Crystal record: InGaAl6N8 (Pm)

The starting structure is that of GaAl3N4 (Pm), with 1/2 of the Ga replaced by In in one ordered arrangement.

How was it computed?
PBEsol: plane-wave DFT (VASP), gave the structure
HSE06@PBE: hybrid DFT (GPAW), at the PBEsol geometry
PET-MAD-S 1.6: machine-learned potential, relaxed for itself

Computing times, on virtual CPUs of a shared server
Method | k-points | One run
PBEsol (VASP) | 4×7×2 | not given
r2SCAN (VASP) | 4×7×2 | not given
HSE06@PBE (GPAW) | 3×4×1 | 1.7 min on 2 CPUs
PET-MAD-S 1.6 | n/a | 1.1 s on 1 CPU
One run is the wall time to compute the 16-atom cell from scratch, at fixed geometry with those k-points, plus any analysis of its bands, orbitals and charges, which differs between methods.

Where are the atoms?
The crystal is monoclinic (Pm). Its primitive cell in extended XYZ format, in Å:
16
Lattice="0 -0.0083 5.4981 3.1654 0 0 0 10.2502 0" pbc="T T T"
N 0 9.841 1.831
N 1.583 9.612 4.586
N 1.583 6.911 0.76
N 0 6.997 3.804
N 0 4.532 1.849
N 1.583 4.453 4.567
N 1.583 1.972 0.871
N 0 1.932 3.716
Al 1.583 7.658 4.584
Al 1.583 0.081 0.893
Al 0 0.024 3.688
Al 1.583 2.562 4.573
Al 1.583 5.049 0.893
Al 0 5.084 3.692
Ga 0 2.566 1.848
In 0 7.704 1.831

Al has 4 N at 1.84 to 1.95 Å; In has 4 N at 2.07 to 2.14 Å; Ga has 4 N at 1.95 to 1.97 Å.

What is known of its stability?
At 0 K, PET-MAD-S 1.6 finds no imaginary vibration in a supercell of 32 atoms.

What does the calculation predict?
Property | Method and value
Band gap (eV) | PBEsol gives 2.45, HSE06@PBE gives 3.77
Formation energy (eV/atom) | PBEsol gives −1.182, PET-MAD-S 1.6 gives −1.298
Volume per atom (Å³) | PBEsol gives 11.15, PET-MAD-S 1.6 gives 11.14
Bulk modulus (GPa) | PET-MAD-S 1.6 gives 190
Harmonic-mean electron mass (m_e) | PBEsol gives 0.272
Harmonic-mean hole mass (m_e) | PBEsol gives 0.89

In PBEsol the gap is direct; the valence edge is mainly N p.